Relaxed structures: NbRu2Al

One point defect at a time was put into NbRu2Al: Ru-on-Nb antisite; Ru vacancy. The perfect cell has 32 atoms. Its lattice was held, and the atoms relaxed.

A neutral Ru-on-Nb antisite in NbRu2Al (P4/mmm), 32-atom cell, relaxed in PBE (VASP):
{"group": "I4/mmm", "cell": {"a": 8.808, "c": 12.198}, "sites": [["Al", "4d", 0, 0.5, 0.25], ["Al", "4e", 0, 0, 0.2493], ["Al", "8f", 0.25, 0.25, 0.25], ["Nb", "2b", 0, 0, 0.5], ["Nb", "4c", 0, 0.5, 0], ["Nb", "8h", 0.24, 0.24, 0], ["Ru", "2a", 0, 0, 0], ["Ru", "16n", 0, 0.251, 0.1314], ["Ru", "16n", 0, 0.2511, 0.3736]]}

A neutral Ru vacancy in NbRu2Al (P4/mmm), 32-atom cell, relaxed in PBE (VASP):
{"group": "I4mm", "cell": {"a": 8.808, "c": 12.198}, "sites": [["Al", "8d", 0, 0.2392, 0.2467], ["Al", "8d", 0, 0.2501, 0.7503], ["Nb", "8d", 0, 0.246, 0.0017], ["Nb", "8d", 0, 0.2513, 0.4999], ["Ru", "2a", 0, 0, 0.3787], ["Ru", "2a", 0, 0, 0.6297], ["Ru", "2a", 0, 0, 0.8757], ["Ru", "4b", 0, 0.5, 0.1289], ["Ru", "4b", 0, 0.5, 0.3737], ["Ru", "8c", 0.2489, 0.2489, 0.3713], ["Ru", "8c", 0.25, 0.25, 0.1257]]}
